Relaxed structures: MnFe2Pd2Ni7

Biaxial strain was applied to MnFe2Pd2Ni7 in the (001) plane. Positive strain is tensile. Indices refer to the conventional cell of the ordered crystal (Pmm2). On the tetragonal axes of the simpler crystal in which Ni and Pd aren't told apart, (001) is of the type {001}. The atoms and the rest of the lattice relaxed, so that the only stress is the imposed one.

MnFe2Pd2Ni7 (Pmm2), spin-polarized, relaxed in PBEsol (VASP):
{"group": "Pmm2", "cell": {"a": 3.582, "b": 3.596, "c": 10.705}, "sites": [["Fe", "1a", 0, 0, 0.3276], ["Fe", "1a", 0, 0, 0.9991], ["Mn", "1a", 0, 0, 0.6715], ["Ni", "1b", 0, 0.5, 0.1715], ["Ni", "1b", 0, 0.5, 0.8322], ["Ni", "1c", 0.5, 0, 0.1715], ["Ni", "1c", 0.5, 0, 0.4961], ["Ni", "1c", 0.5, 0, 0.8322], ["Ni", "1d", 0.5, 0.5, 0.3281], ["Ni", "1d", 0.5, 0.5, 0.6708], ["Pd", "1b", 0, 0.5, 0.4978], ["Pd", "1d", 0.5, 0.5, 0.0017]]}

MnFe2Pd2Ni7 (Pmm2), -3% biaxial strain in the (001) plane, spin-polarized, relaxed in PBEsol (VASP):
{"group": "Pmm2", "cell": {"a": 3.474, "b": 3.488, "c": 11.07}, "sites": [["Fe", "1a", 0, 0, 0.328], ["Fe", "1a", 0, 0, 0.9988], ["Mn", "1a", 0, 0, 0.6713], ["Ni", "1b", 0, 0.5, 0.1714], ["Ni", "1b", 0, 0.5, 0.8319], ["Ni", "1c", 0.5, 0, 0.1713], ["Ni", "1c", 0.5, 0, 0.4963], ["Ni", "1c", 0.5, 0, 0.832], ["Ni", "1d", 0.5, 0.5, 0.3283], ["Ni", "1d", 0.5, 0.5, 0.6706], ["Pd", "1b", 0, 0.5, 0.4982], ["Pd", "1d", 0.5, 0.5, 0.0018]]}

MnFe2Pd2Ni7 (Pmm2), -1.5% biaxial strain in the (001) plane, spin-polarized, relaxed in PBEsol (VASP):
{"group": "Pmm2", "cell": {"a": 3.528, "b": 3.542, "c": 10.891}, "sites": [["Fe", "1a", 0, 0, 0.3278], ["Fe", "1a", 0, 0, 0.999], ["Mn", "1a", 0, 0, 0.6714], ["Ni", "1b", 0, 0.5, 0.1715], ["Ni", "1b", 0, 0.5, 0.832], ["Ni", "1c", 0.5, 0, 0.1713], ["Ni", "1c", 0.5, 0, 0.4962], ["Ni", "1c", 0.5, 0, 0.8321], ["Ni", "1d", 0.5, 0.5, 0.3282], ["Ni", "1d", 0.5, 0.5, 0.6707], ["Pd", "1b", 0, 0.5, 0.498], ["Pd", "1d", 0.5, 0.5, 0.0017]]}

MnFe2Pd2Ni7 (Pmm2), +1.5% biaxial strain in the (001) plane, spin-polarized, relaxed in PBEsol (VASP):
{"group": "Pmm2", "cell": {"a": 3.636, "b": 3.649, "c": 10.516}, "sites": [["Fe", "1a", 0, 0, 0.3273], ["Fe", "1a", 0, 0, 0.9991], ["Mn", "1a", 0, 0, 0.6716], ["Ni", "1b", 0, 0.5, 0.1717], ["Ni", "1b", 0, 0.5, 0.8323], ["Ni", "1c", 0.5, 0, 0.1716], ["Ni", "1c", 0.5, 0, 0.4958], ["Ni", "1c", 0.5, 0, 0.8324], ["Ni", "1d", 0.5, 0.5, 0.3278], ["Ni", "1d", 0.5, 0.5, 0.6709], ["Pd", "1b", 0, 0.5, 0.4976], ["Pd", "1d", 0.5, 0.5, 0.0018]]}

MnFe2Pd2Ni7 (Pmm2), +3% biaxial strain in the (001) plane, spin-polarized, relaxed in PBEsol (VASP):
{"group": "Pmm2", "cell": {"a": 3.689, "b": 3.703, "c": 10.32}, "sites": [["Fe", "1a", 0, 0, 0.3271], ["Fe", "1a", 0, 0, 0.9992], ["Mn", "1a", 0, 0, 0.6718], ["Ni", "1b", 0, 0.5, 0.1718], ["Ni", "1b", 0, 0.5, 0.8324], ["Ni", "1c", 0.5, 0, 0.1718], ["Ni", "1c", 0.5, 0, 0.4956], ["Ni", "1c", 0.5, 0, 0.8325], ["Ni", "1d", 0.5, 0.5, 0.3276], ["Ni", "1d", 0.5, 0.5, 0.6712], ["Pd", "1b", 0, 0.5, 0.4974], ["Pd", "1d", 0.5, 0.5, 0.0018]]}

MnFe2Pd2Ni7 (Pmm2), +3% biaxial strain in the (001) plane, other dimensions held, spin-polarized, relaxed in PBEsol (VASP):
{"group": "Pmm2", "cell": {"a": 3.689, "b": 3.703, "c": 10.705}, "sites": [["Fe", "1a", 0, 0, 0.3273], ["Fe", "1a", 0, 0, 0.9988], ["Mn", "1a", 0, 0, 0.6714], ["Ni", "1b", 0, 0.5, 0.1718], ["Ni", "1b", 0, 0.5, 0.8329], ["Ni", "1c", 0.5, 0, 0.1717], ["Ni", "1c", 0.5, 0, 0.495], ["Ni", "1c", 0.5, 0, 0.833], ["Ni", "1d", 0.5, 0.5, 0.3277], ["Ni", "1d", 0.5, 0.5, 0.671], ["Pd", "1b", 0, 0.5, 0.4973], ["Pd", "1d", 0.5, 0.5, 0.0021]]}
